Relaxed structures: SnGe3

In SnGe3, every Sn atom was replaced by Si or Pb. Each began in the structure of SnGe3, and the atoms and the lattice relaxed within its symmetry.

SnGe3 (Cm), relaxed in PBEsol (GPAW):
{"group": "Cm", "cell": {"a": 13.788, "b": 4.155, "c": 11.863, "beta": 115.02}, "sites": [["Ge", "2a", 0.0037, 0.5, 0.6071], ["Ge", "2a", 0.008, 0, 0.022], ["Ge", "2a", 0.1577, 0, 0.4397], ["Ge", "2a", 0.1652, 0.5, 0.3274], ["Ge", "2a", 0.1669, 0, 0.9779], ["Ge", "2a", 0.3317, 0.5, 0.2907], ["Ge", "2a", 0.3351, 0, 0.1732], ["Ge", "2a", 0.4993, 0, 0.1332], ["Ge", "2a", 0.4996, 0.5, 0.4877], ["Sn", "2a", 0.157, 0.5, 0.8383], ["Sn", "2a", 0.3318, 0, 0.6477], ["Sn", "2a", 0.3442, 0.5, 0.805]]}

SiGe3 (Cm), relaxed in PBEsol (GPAW):
{"group": "Cm", "cell": {"a": 13.174, "b": 3.975, "c": 11.237, "beta": 115.21}, "sites": [["Ge", "2a", 0.0005, 0.5, 0.1227], ["Ge", "2a", 0.1669, 0.5, 0.335], ["Ge", "2a", 0.167, 0, 0.9522], ["Ge", "2a", 0.1694, 0, 0.4641], ["Ge", "2a", 0.3327, 0, 0.1646], ["Ge", "2a", 0.334, 0.5, 0.292], ["Ge", "2a", 0.4976, 0.5, 0.9934], ["Ge", "2a", 0.4991, 0, 0.6308], ["Ge", "2a", 0.4999, 0.5, 0.5035], ["Si", "2a", 0.1693, 0.5, 0.8313], ["Si", "2a", 0.3301, 0.5, 0.7881], ["Si", "2a", 0.3334, 0, 0.6722]]}

PbGe3 (Cm), held on the lattice of SnGe3, relaxed in PBEsol (GPAW):
{"group": "Cm", "cell": {"a": 13.788, "b": 4.155, "c": 11.863, "beta": 115.02}, "sites": [["Ge", "2a", 0.0054, 0.5, 0.5981], ["Ge", "2a", 0.013, 0, 0.0337], ["Ge", "2a", 0.1535, 0, 0.4303], ["Ge", "2a", 0.1659, 0.5, 0.3254], ["Ge", "2a", 0.1679, 0, 0.9861], ["Ge", "2a", 0.3309, 0.5, 0.2895], ["Ge", "2a", 0.3363, 0, 0.1765], ["Ge", "2a", 0.4987, 0, 0.1369], ["Ge", "2a", 0.4997, 0.5, 0.4818], ["Pb", "2a", 0.1499, 0.5, 0.8384], ["Pb", "2a", 0.3309, 0, 0.6393], ["Pb", "2a", 0.3479, 0.5, 0.8138]]}
